Trigonal RhAgCu2 from first principles

This crystal was built from RuAgCu2 (P3m1; itself made from Cu by substitution) by replacing Ru by Rh.

The geometry is from PBEsol (our DFT code, 420 eV cutoff) under symmetry constraints. Values from PBE (Quantum ESPRESSO) follow a separate relaxation.

Computing times, on virtual CPUs of a shared Intel Xeon (Granite Rapids) server
Method | k-points | One run
PBEsol (our DFT code) | 17×17×5 | 78 s on 1 CPU
PBE (Quantum ESPRESSO) | 17×17×5 | not given
r2SCAN (our DFT code) | 17×17×5 | 70 s on 1 CPU
One run is the wall time to compute the 4-atom cell from scratch, at fixed geometry with those k-points, plus any analysis of its bands, orbitals and charges, which differs between methods.

The plasma energy is the unscreened one, from the bands' slopes on the Fermi surface, which was sampled on a fine grid of its own, and not on the k-mesh. It is not the plasmon's energy, which is shifted by transitions between bands. Among metals that have been measured, Drude fits to optical data mostly come within 10% of such values for simple and noble metals. They are up to about 40% lower for transition metals and their compounds, and lower still for strongly correlated ones. The mean over directions is a root mean square. The resistivity is only the part that phonons cause in a perfect, ordered crystal, by the Boltzmann equation with harmonic phonons and no thermal expansion. In tests, half of 39 compounds measured 1.2 to 2 times PBEsol's, in part from their defects. A third measured more, carbides often several times as much, and a few somewhat less. The mean over directions is the inverse of the mean conductivity, and is near a polycrystal's value.

The crystal is trigonal (P3m1). Its primitive cell in POSCAR format:
RhAgCu2
1.0
2.6679 0 0
-1.334 2.3105 0
0 0 8.6769
Cu Rh Ag
2 1 1
Direct
0.3333 0.6667 0.6405
0.6667 0.3333 0.8674
0.3333 0.6667 0.1084
0.6667 0.3333 0.3837

Property | Method and value
Formation energy (eV/atom) | PBEsol gives 0.145, PBE gives 0.134
Volume per atom (Å³) | PBEsol gives 13.37, PBE gives 14.09
Resistivity from phonons at 300 K (mean over directions), in μΩ cm | PBEsol gives 9.80
Drude plasma energy (mean over directions), in eV | PBEsol gives 6.64

It has no band gap in PBEsol, and the states at the Fermi level are mainly Rh d.

At 0 K, PBEsol finds no imaginary vibration in a supercell of 128 atoms. In PBEsol it is unstable against its elements.